Relaxed structures: Ti2InC

Hydrostatic pressure was applied to Ti2InC. The atoms and the lattice relaxed at each pressure.

Ti2InC (P63/mmc), relaxed in PBEsol (our DFT code):
{"group": "P6_3/mmc", "cell": {"a": 3.108, "c": 14.03}, "sites": [["C", "2a", 0, 0, 0], ["In", "2d", "1/3", "2/3", 0.75], ["Ti", "4f", "1/3", "2/3", 0.0787]]}

Ti2InC (P63/mmc), relaxed in PW91 (VASP):
{"group": "P6_3/mmc", "cell": {"a": 3.147, "c": 14.196}, "sites": [["C", "2a", 0, 0, 0], ["In", "2d", "1/3", "2/3", 0.75], ["Ti", "4f", "1/3", "2/3", 0.0782]]}

Ti2InC (P63/mmc), at 3 GPa, relaxed in PBEsol (our DFT code):
{"group": "P6_3/mmc", "cell": {"a": 3.088, "c": 13.92}, "sites": [["C", "2a", 0, 0, 0], ["In", "2d", "1/3", "2/3", 0.75], ["Ti", "4f", "1/3", "2/3", 0.0793]]}

Ti2InC (P63/mmc), at 3 GPa, relaxed in PW91 (VASP):
{"group": "P6_3/mmc", "cell": {"a": 3.125, "c": 14.074}, "sites": [["C", "2a", 0, 0, 0], ["In", "2d", "1/3", "2/3", 0.75], ["Ti", "4f", "1/3", "2/3", 0.0789]]}

Ti2InC (P63/mmc), at 6 GPa, relaxed in PBEsol (our DFT code):
{"group": "P6_3/mmc", "cell": {"a": 3.07, "c": 13.823}, "sites": [["C", "2a", 0, 0, 0], ["In", "2d", "1/3", "2/3", 0.75], ["Ti", "4f", "1/3", "2/3", 0.0798]]}

Ti2InC (P63/mmc), at 6 GPa, relaxed in PW91 (VASP):
{"group": "P6_3/mmc", "cell": {"a": 3.106, "c": 13.967}, "sites": [["C", "2a", 0, 0, 0], ["In", "2d", "1/3", "2/3", 0.75], ["Ti", "4f", "1/3", "2/3", 0.0795]]}

Ti2InC (P63/mmc), at 9 GPa, relaxed in PBEsol (our DFT code):
{"group": "P6_3/mmc", "cell": {"a": 3.053, "c": 13.734}, "sites": [["C", "2a", 0, 0, 0], ["In", "2d", "1/3", "2/3", 0.75], ["Ti", "4f", "1/3", "2/3", 0.0803]]}

Ti2InC (P63/mmc), at 9 GPa, relaxed in PW91 (VASP):
{"group": "P6_3/mmc", "cell": {"a": 3.088, "c": 13.871}, "sites": [["C", "2a", 0, 0, 0], ["In", "2d", "1/3", "2/3", 0.75], ["Ti", "4f", "1/3", "2/3", 0.08]]}

Ti2InC (P63/mmc), at 12 GPa, relaxed in PBEsol (our DFT code):
{"group": "P6_3/mmc", "cell": {"a": 3.037, "c": 13.654}, "sites": [["C", "2a", 0, 0, 0], ["In", "2d", "1/3", "2/3", 0.75], ["Ti", "4f", "1/3", "2/3", 0.0807]]}

Ti2InC (P63/mmc), at 12 GPa, relaxed in PW91 (VASP):
{"group": "P6_3/mmc", "cell": {"a": 3.071, "c": 13.784}, "sites": [["C", "2a", 0, 0, 0], ["In", "2d", "1/3", "2/3", 0.75], ["Ti", "4f", "1/3", "2/3", 0.0805]]}

Ti2InC (P63/mmc), at 12 GPa, relaxed in r2SCAN (our DFT code):
{"group": "P6_3/mmc", "cell": {"a": 3.06, "c": 13.756}, "sites": [["C", "2a", 0, 0, 0], ["In", "2d", "1/3", "2/3", 0.75], ["Ti", "4f", "1/3", "2/3", 0.0805]]}

Ti2InC (P63/mmc), at 12 GPa, relaxed in LDA (CP2K):
{"group": "P6_3/mmc", "cell": {"a": 3.017, "c": 13.533}, "sites": [["C", "2a", 0, 0, 0], ["In", "2d", "1/3", "2/3", 0.75], ["Ti", "4f", "1/3", "2/3", 0.0809]]}
